IrNiSi (P63/mmc)

IrNiSi was built from PdNiSi (P63/mmc; itself made from Ni2Si by substitution) by replacing Pd by Ir.

How was it computed?
VASP relaxed the cell in PBEsol, with PBE PAW potentials (Si, Ni, Ir), a 450 eV cutoff, Gaussian smearing of 0.1 eV. A copy was also relaxed with the machine-learned potential PET-OMat-S.

Computing times, on virtual CPUs of a shared server
Method | k-points | One run
PBEsol (VASP) | 10×10×7 | 62 s on 1 CPU
PET-OMat-S | n/a | under 1 s on 1 CPU
One run is the wall time to compute the 6-atom cell from scratch, at fixed geometry with those k-points, plus any analysis of its bands, orbitals and charges, which differs between methods.

A machine-learned potential finds that this structure, once disturbed, distorts and gains at least 92 meV per atom. The density of states is a broadened average over interpolated bands, and can be 20% or more from the value at the Fermi level itself. The properties listed below are for a state with no moment on Ni.

Where are the atoms?
The crystal is hexagonal (P63/mmc). Its primitive cell in extended XYZ format, in Å:
6
Lattice="3.9285 0 0 -1.9642 3.4022 0 0 0 5.3806" pbc="T T T"
Si 1.964 1.134 1.345
Si 0 2.268 4.035
Ni 0 2.268 1.345
Ni 1.964 1.134 4.035
Ir 0 0 2.69
Ir 0 0 0

What is known of its stability?
At 0 K, local-orbital revPBE in the program SIESTA finds it unstable, with imaginary vibration at the zone centre (down to 113i cm⁻¹).

What does the calculation predict?
Property | Method and value
Formation energy (eV/atom) | PBEsol gives −0.517, PET-OMat-S gives −0.448
Volume per atom (Å³) | PBEsol gives 11.99, PET-OMat-S gives 12.34
Bulk modulus (GPa) | PET-OMat-S gives 248
Density of states at E_F (states/eV per atom) | PBEsol gives 0.56
Highest phonon at Γ (cm⁻¹) | PET-OMat-S gives 381

It has no band gap in PBEsol, and the states at the Fermi level are mainly Ir d and Ni d.